Crystal record: Pb3Mg2S5 (C2/m)

Pb3Mg2S5 was built from Pb3Cd2S5 (C2/m; itself made from PbS by substitution) by replacing Cd by Mg.

Method
We optimised the atoms and lattice with plane-wave HSE06 in VASP, keeping the symmetry. For comparison we relaxed it with r2SCAN (VASP) and the machine-learned potential SevenNet-l3i5.

Computing times, on virtual CPUs of a shared Intel Xeon server
Method | k-points | One run
HSE06 (VASP) | 2×2×2 | 6.9 min on 2 CPUs
r2SCAN (VASP) | 5×5×4 | 4.5 min on 2 CPUs
mBJ (VASP) | 5×5×4 | 3.8 min on 1 CPU
SevenNet-l3i5 | n/a | under 1 s on 1 CPU
One run is the wall time to compute the 10-atom cell from scratch, at fixed geometry with those k-points, plus any analysis of its bands, orbitals and charges, which differs between methods. Semilocal runs correct the energies, forces and stresses of HSE06 (VASP) for a coarse k-mesh, and a single run's time leaves them out.

A machine-learned potential finds that this structure, once disturbed, distorts and gains at least 10 meV per atom. Spin-orbit coupling is left out of the properties listed below, though the crystal holds Pb. The formation energy's elemental references include the S8 molecule. The HSE06 k-mesh is coarse, which can put its gap about 0.1 eV off.

Structure
The crystal is monoclinic (C2/m). Its primitive cell in extended XYZ format, in Å:
10
Lattice="6.2021 -2.9022 -0.0146 6.2021 2.9022 -0.0146 -6.2182 0 6.4689" pbc="T T T"
S -1.043 0 3.74
S 0 0 0
S 7.229 0 2.7
S 2.577 0 4.867
S 3.609 0 1.572
Mg 1.252 0 2.64
Mg 4.934 0 3.8
Pb -3.721 0 5.121
Pb 9.907 0 1.318
Pb 6.202 0 -0.015

Mg has 6 S at 2.54 to 2.92 Å; Pb has 6 S at 2.80 to 3.12 Å.

Stability
At 0 K, SevenNet-l3i5 finds it unstable, with imaginary vibration at the zone centre (down to 112i cm⁻¹).

Properties
Property | HSE06 | r2SCAN | SevenNet-l3i5
Band gap (eV) | 1.55 | 1.28 | n/a
Formation energy (eV/atom) | −0.872 | −0.993 | −0.828
Volume per atom (Å³) | 23.23 | 23.29 | 23.67
Harmonic-mean electron mass (m_e) | n/a | 0.267 | n/a
Harmonic-mean hole mass (m_e) | n/a | 0.27 | n/a

In HSE06 the gap is indirect; the conduction edge is mainly Pb p and S s. PBEsol in the program VASP disagrees on the band gap, giving 0.82 eV.